K2RuMoO6 (P4/mmm)

The starting structure is that of KNbO3 (Pm-3m), with Nb replaced by equal parts of Ru and Mo in one ordered arrangement.

The DFT code relaxed the cell in PBE, with the DFT code's soft PAW datasets, plane waves to 420 eV, Gaussian smearing of 0.1 eV. A copy was also relaxed with the machine-learned potential PET-OMat-S and r2SCAN.

Computing times, on virtual CPUs of a shared Intel Xeon (Granite Rapids) server
Method | k-points | One run
PBE | 7×7×4 | 38 s on 1 CPU
r2SCAN | 7×7×4 | 25 s on 1 CPU
HSE06 | 4×4×2 | 2.7 min on 1 CPU
PET-OMat-S | n/a | under 1 s on 1 CPU
One run is the wall time to compute the 10-atom cell from scratch, at fixed geometry with those k-points, plus any analysis of its bands, orbitals and charges, which differs between methods.

The density of states is a broadened average over interpolated bands, and can be 20% or more from the value at the Fermi level itself.

Formation energy (eV/atom): PBE gives −1.640, r2SCAN gives −1.832
Volume per atom (Å³): PBE gives 12.15, PET-OMat-S gives 12.24, r2SCAN gives 11.85
Bulk modulus (GPa): PBE gives 171, PET-OMat-S gives 158
Density of states at E_F (states/eV per atom): PBE gives 0.35, r2SCAN gives 0.32
Shear modulus (GPa): PBE gives 106, PET-OMat-S gives 100
Debye temperature from elasticity (K): PBE gives 658, PET-OMat-S gives 639

It has no band gap in PBE, and the states at the Fermi level are mainly Ru d and O p.

At 0 K, PET-OMat-S finds no imaginary vibration in a supercell of 40 atoms.

{"space_group": "P4/mmm (No. 123)", "abc_angstrom": [3.928, 3.928, 7.875], "angles": [90, 90, 90], "sites": [["O", "2h", 0.5, 0.5, 0.2408], ["O", "2f", 0, 0.5, 0], ["O", "2e", 0, 0.5, 0.5], ["K", "2g", 0, 0, 0.2563], ["Mo", "1c", 0.5, 0.5, 0], ["Ru", "1d", 0.5, 0.5, 0.5]]}